Relaxed structures: SiGe

One point defect at a time was put into strained SiGe: Si vacancy; Ge-on-Si antisite; Li interstitial. The perfect cell has 32 atoms. Its lattice was held, and the atoms relaxed.

A neutral Si vacancy in SiGe (Cmc21), under +2.4% of biaxial strain in the (10-10) plane, 32-atom cell, relaxed in PBEsol (GPAW):
31
Lattice="0 6.6182 -6.7081 0 6.6182 6.7081 8.0134 6.6182 0" pbc="T T T"
Ge 0 5.911 -4.501
Si 3.981 10.372 -4.472
Ge 0 2.906 -2.545
Si 0 7.026 -2.322
Si 3.998 7.053 -2.215
Ge 0 9.498 -2.201
Ge 3.97 9.52 -2.178
Si 4.016 13.671 -2.215
Si 1.951 3.739 -1.22
Si 6.062 10.357 -1.22
Ge 1.976 6.212 -1.144
Ge 6.013 6.22 -1.118
Ge 2 12.838 -1.118
Ge 6.037 12.83 -1.144
Si 1.956 10.372 -1.028
Si 6.057 16.99 -1.028
Ge 1.974 2.86 1.076
Si 1.999 7.062 1.132
Ge 6.04 9.478 1.076
Si 6.015 13.681 1.132
Si 6.077 7.022 1.162
Si 1.937 13.64 1.162
Ge 1.937 9.53 1.282
Ge 6.076 16.148 1.282
Si 0 3.723 2.232
Ge 0 6.171 2.227
Ge 4.018 6.221 2.22
Si 4.033 10.372 2.236
Ge 3.995 12.84 2.22
Si 0 7.068 4.471
Ge 4.043 9.52 4.53

A neutral Ge-on-Si antisite in SiGe (Cmc21), under +2.4% of biaxial strain in the (10-10) plane, 32-atom cell, relaxed in PBEsol (GPAW):
32
Lattice="0 6.6182 -6.7081 0 6.6182 6.7081 8.0134 6.6182 0" pbc="T T T"
Ge 0 6.239 -4.485
Si 4.006 10.349 -4.482
Ge 0 2.872 -2.186
Si 4.008 7.039 -2.227
Si 0 7.051 -2.221
Ge 0 9.513 -2.218
Ge 4.012 9.503 -2.227
Si 4.006 13.658 -2.227
Si 2.006 3.731 -1.121
Ge 2.004 6.193 -1.135
Ge 6.008 6.193 -1.128
Si 2.011 10.349 -1.134
Si 6.007 10.349 -1.121
Ge 2.006 12.812 -1.128
Ge 6.01 12.812 -1.135
Si 6.002 16.968 -1.134
Ge 2.005 2.894 1.136
Si 2.009 7.03 1.124
Si 6.005 7.051 1.126
Ge 2.035 9.488 1.11
Ge 6.009 9.512 1.136
Si 6.005 13.648 1.124
Si 2.008 13.669 1.126
Ge 5.979 16.106 1.11
Si 0 3.734 2.229
Ge 0 6.199 2.224
Ge 4.01 6.192 2.224
Si 4.008 10.349 2.226
Ge 0 10.352 2.224
Ge 4.003 12.81 2.224
Si 0 7.032 4.487
Ge 4.001 9.503 4.481

A neutral Li interstitial in SiGe (Cmc21), under +2.4% of biaxial strain in the (10-10) plane, 32-atom cell, relaxed in PBEsol (GPAW):
33
Lattice="0 6.6182 -6.7081 0 6.6182 6.7081 8.0134 6.6182 0" pbc="T T T"
Ge 0 6.194 -4.493
Si 4.01 10.354 -4.498
Ge 0 2.904 -2.228
Si 0 7.022 -2.229
Si 4.046 7.045 -2.248
Ge 0 9.483 -2.171
Ge 3.965 9.498 -2.247
Si 3.968 13.664 -2.248
Si 2.056 3.71 -1.16
Ge 2.057 6.215 -1.162
Si 5.958 10.328 -1.16
Ge 5.957 12.833 -1.162
Ge 6.012 6.193 -1.12
Si 2 10.35 -1.116
Ge 2.001 12.812 -1.12
Si 6.013 16.969 -1.116
Li 0 4.966 -0.05
Ge 2.005 2.892 1.132
Si 2.006 7.037 1.131
Si 6.014 7.046 1.135
Ge 2 9.499 1.138
Ge 6.008 9.51 1.132
Si 1.999 13.664 1.135
Si 6.007 13.655 1.131
Ge 6.013 16.118 1.138
Ge 4.011 6.193 2.207
Si 0 10.352 2.217
Si 4.004 10.354 2.21
Ge 4.003 12.811 2.207
Si 0 3.71 2.285
Ge 0 6.219 2.284
Si 0 7.06 4.535
Ge 4.048 9.498 4.461
